Relaxed structures: Hf2CoPtSi4

Biaxial strain was applied to Hf2CoPtSi4 in the (001) plane. Positive strain is tensile. Indices refer to the conventional cell of the ordered crystal (Pm). The atoms and the rest of the lattice relaxed, so that the only stress is the imposed one.

Hf2CoPtSi4 (Pm), +1.5% biaxial strain in the (001) plane, relaxed in LDA (VASP):
{"group": "Pm", "cell": {"a": 6.089, "b": 3.012, "c": 6.635, "beta": 90.43}, "sites": [["Co", "1a", 0.0042, 0, 0.816], ["Hf", "1b", 0.4971, 0.5, 0.3037], ["Hf", "1b", 0.9975, 0.5, 0.1921], ["Pt", "1a", 0.5111, 0, 0.6806], ["Si", "1a", 0.1664, 0, 0.4957], ["Si", "1a", 0.6872, 0, 0.0099], ["Si", "1b", 0.2983, 0.5, 0.9137], ["Si", "1b", 0.8383, 0.5, 0.5883]]}

Hf2CoPtSi4 (Pm), +3% biaxial strain in the (001) plane, relaxed in LDA (VASP):
{"group": "Pm", "cell": {"a": 6.179, "b": 3.056, "c": 6.546, "beta": 90.49}, "sites": [["Co", "1a", 0.0037, 0, 0.8166], ["Hf", "1b", 0.4961, 0.5, 0.3044], ["Hf", "1b", 0.998, 0.5, 0.1904], ["Pt", "1a", 0.5118, 0, 0.6806], ["Si", "1a", 0.1669, 0, 0.4957], ["Si", "1a", 0.6891, 0, 0.0124], ["Si", "1b", 0.2967, 0.5, 0.9101], ["Si", "1b", 0.8377, 0.5, 0.5898]]}

Hf2CoPtSi4 (Pm), +4.5% biaxial strain in the (001) plane, relaxed in LDA (VASP):
{"group": "Pm", "cell": {"a": 6.269, "b": 3.101, "c": 6.449, "beta": 90.56}, "sites": [["Co", "1a", 0.0033, 0, 0.818], ["Hf", "1b", 0.4954, 0.5, 0.3045], ["Hf", "1b", 0.9986, 0.5, 0.1888], ["Pt", "1a", 0.5127, 0, 0.6803], ["Si", "1a", 0.1675, 0, 0.4958], ["Si", "1a", 0.6913, 0, 0.0151], ["Si", "1b", 0.2944, 0.5, 0.9057], ["Si", "1b", 0.8369, 0.5, 0.5918]]}

Hf2CoPtSi4 (Pm), +4.5% biaxial strain in the (001) plane, other dimensions held, relaxed in LDA (VASP):
{"group": "Pm", "cell": {"a": 6.269, "b": 3.101, "c": 6.722, "beta": 90.42}, "sites": [["Co", "1a", 0.0027, 0, 0.8129], ["Hf", "1b", 0.4982, 0.5, 0.3056], ["Hf", "1b", 0.9989, 0.5, 0.1911], ["Pt", "1a", 0.5097, 0, 0.6839], ["Si", "1a", 0.1693, 0, 0.4956], ["Si", "1a", 0.6916, 0, 0.0112], ["Si", "1b", 0.2941, 0.5, 0.9087], ["Si", "1b", 0.8355, 0.5, 0.591]]}
